Relaxed structures: Cu3Al

Biaxial strain was applied to Cu3Al in the (010) plane. Positive strain is tensile. Indices refer to the conventional cell of the ordered crystal (Pmmn). On the hexagonal axes of the simpler crystal in which Al and Cu aren't told apart, (010) is of the type {11-20}. The atoms and the rest of the lattice relaxed, so that the only stress is the imposed one.

Cu3Al (Pmmn), -0.5% biaxial strain in the (010) plane, relaxed in PBE (VASP):
{"group": "Pmmn", "origin": 2, "cell": {"a": 4.219, "b": 5.232, "c": 4.521}, "sites": [["Al", "2a", 0.25, 0.25, 0.3337], ["Cu", "2b", 0.25, 0.75, 0.3323], ["Cu", "4e", 0.25, 0.5008, 0.8345]]}

Cu3Al (Pmmn), +0.5% biaxial strain in the (010) plane, relaxed in PBE (VASP):
{"group": "Pmmn", "origin": 2, "cell": {"a": 4.262, "b": 5.183, "c": 4.566}, "sites": [["Al", "2a", 0.25, 0.25, 0.3366], ["Cu", "2b", 0.25, 0.75, 0.3352], ["Cu", "4e", 0.25, 0.5007, 0.8373]]}

Cu3Al (Pmmn), +1% biaxial strain in the (010) plane, relaxed in PBE (VASP):
{"group": "Pmmn", "origin": 2, "cell": {"a": 4.283, "b": 5.164, "c": 4.589}, "sites": [["Al", "2a", 0.25, 0.25, 0.3377], ["Cu", "2b", 0.25, 0.75, 0.3363], ["Cu", "4e", 0.25, 0.5007, 0.8383]]}

Cu3Al (Pmmn), +1% biaxial strain in the (010) plane, other dimensions held, relaxed in PBE (VASP):
{"group": "Pmmn", "origin": 2, "cell": {"a": 4.283, "b": 5.204, "c": 4.589}, "sites": [["Al", "2a", 0.25, 0.25, 0.3366], ["Cu", "2b", 0.25, 0.75, 0.3355], ["Cu", "4e", 0.25, 0.5007, 0.8374]]}
